Crystal record: HfPtPd2 (Cmcm)

The starting structure is a calculated one from the Alexandria database (agm003628327).

Method
We optimised the atoms and lattice with plane-wave r2SCAN in our DFT code, keeping the symmetry. For comparison we relaxed it with PBEsol (our DFT code) and the machine-learned potential PET-MAD-S 1.6.

Computing times, on virtual CPUs of a shared AMD EPYC server
Method | k-points | One run
r2SCAN (our DFT code) | 8×8×9 | 1.9 min on 1 CPU
r2SCAN (VASP) | 8×8×9 | not given
PBEsol (our DFT code) | 8×8×9 | 60 s on 1 CPU
r2SCAN+SOC (our DFT code) | 8×8×9 | 2.1 min on 4 CPUs
r2SCAN-L (VASP) | 8×8×9 | not given
HSE06 (our DFT code) | 8×8×9 | 50 s on 16 CPUs
HSE12s (our DFT code) | 8×8×9 | 79 s on 16 CPUs
PET-MAD-S 1.6 | n/a | under 1 s on 1 CPU
One run is the wall time to compute the 8-atom cell from scratch, at fixed geometry with those k-points, plus any analysis of its bands, orbitals and charges, which differs between methods.

The density of states is a broadened average over interpolated bands, and can be 20% or more from the value at the Fermi level itself.

Structure
{"space_group": "Cmcm (No. 63)", "abc_angstrom": [5.613, 9.798, 4.626], "angles": [90, 90, 90], "sites": [["Pd", "8g", 0.2521, 0.08, 0.25], ["Hf", "4c", 0, 0.1701, 0.75], ["Pt", "4c", 0, 0.3336, 0.25]]}

Properties
Property | r2SCAN | PBEsol | PET-MAD-S 1.6
Formation energy (eV/atom) | −0.971 | −0.952 | −0.987
Volume per atom (Å³) | 15.90 | 15.61 | 15.97
Bulk modulus (GPa) | n/a | 220 | 188
Density of states at E_F (states/eV per atom) | 0.25 | 0.24 | n/a
Shear modulus (GPa) | n/a | 89 | 71
Debye temperature from elasticity (K) | n/a | 320 | 286
Highest phonon at Γ (cm⁻¹) | n/a | 213 | 195

It has no band gap in r2SCAN. It has none in HSE06 or HSE12s either.

Stability
At 0 K, PBEsol finds no imaginary vibration at the zone centre.